Relaxed structures: CuAlO2

Hydrostatic pressure was applied to CuAlO2. The atoms and the lattice relaxed at each pressure.

CuAlO2 (P63/mmc), at 4 GPa, relaxed in PBEsol (VASP):
{"group": "P6_3/mmc", "cell": {"a": 2.824, "c": 11.244}, "sites": [["Al", "2a", 0, 0, 0], ["Cu", "2c", "1/3", "2/3", 0.25], ["O", "4f", "1/3", "2/3", 0.0859]]}

CuAlO2 (P63/mmc), at 8 GPa, relaxed in PBEsol (VASP):
{"group": "P6_3/mmc", "cell": {"a": 2.8, "c": 11.208}, "sites": [["Al", "2a", 0, 0, 0], ["Cu", "2c", "1/3", "2/3", 0.25], ["O", "4f", "1/3", "2/3", 0.0861]]}

CuAlO2 (P63/mmc), at 12 GPa, relaxed in PBEsol (VASP):
{"group": "P6_3/mmc", "cell": {"a": 2.779, "c": 11.174}, "sites": [["Al", "2a", 0, 0, 0], ["Cu", "2c", "1/3", "2/3", 0.25], ["O", "4f", "1/3", "2/3", 0.0864]]}
